CaAuInGa (C2/m)

The starting structure is a calculated one from the Open Quantum Materials Database.

Method
We optimised the atoms and lattice with plane-wave PBEsol in our DFT code, keeping the symmetry. We then ran the hybrid HISS (our DFT code) on the result. For comparison we relaxed it with the machine-learned potential PET-OMat-S.

Computing times, on virtual CPUs of a shared AMD EPYC server
Method | k-points | One run
PBEsol (our DFT code) | 9×9×5 | 85 s on 1 CPU
r2SCAN (VASP) | 9×9×5 | not given
HSE06 (our DFT code) | 9×9×5 | 83 s on 12 CPUs
HISS (our DFT code) | 9×9×5 | 64 s on 12 CPUs
PET-OMat-S | n/a | under 1 s on 1 CPU
One run is the wall time to compute the 8-atom cell from scratch, at fixed geometry with those k-points, plus any analysis of its bands, orbitals and charges, which differs between methods.

HISS tends to make a metal's bands too wide and its moments too large, so a GGA is often nearer to measurement. HISS is a doubly range-separated hybrid on PBE, with exact exchange only at middle range. The density of states is a broadened average over interpolated bands, and can be 20% or more from the value at the Fermi level itself.

Properties
Formation energy (eV/atom): PBEsol gives −0.602, PET-OMat-S gives −0.566
Volume per atom (Å³): PBEsol gives 21.10, PET-OMat-S gives 22.45
Bulk modulus (GPa): PBEsol gives 70, PET-OMat-S gives 56
Density of states at E_F (states/eV per atom): PBEsol gives 0.31, HISS gives 0.24
Shear modulus (GPa): PBEsol gives 39, PET-OMat-S gives 28
Debye temperature from elasticity (K): PBEsol gives 261, PET-OMat-S gives 222
Highest phonon at Γ (cm⁻¹): PBEsol gives 202, PET-OMat-S gives 184

It has no band gap in PBEsol. It has none in HSE06 or HISS either.

Stability
At 0 K, PBEsol finds no imaginary vibration at the zone centre.

Structure
data_CaAuInGa
_symmetry_space_group_name_H-M 'C2/m'
_symmetry_Int_Tables_number 12
_cell_length_a 10.457
_cell_length_b 4.49
_cell_length_c 7.196
_cell_angle_alpha 90
_cell_angle_beta 92.28
_cell_angle_gamma 90
loop_
_atom_site_label
_atom_site_fract_x
_atom_site_fract_y
_atom_site_fract_z
Ca1 0.0822 0 0.2724
Ga1 0.3763 0 0.4464
In1 0.3629 0 0.0519
Au1 0.2069 0 0.7181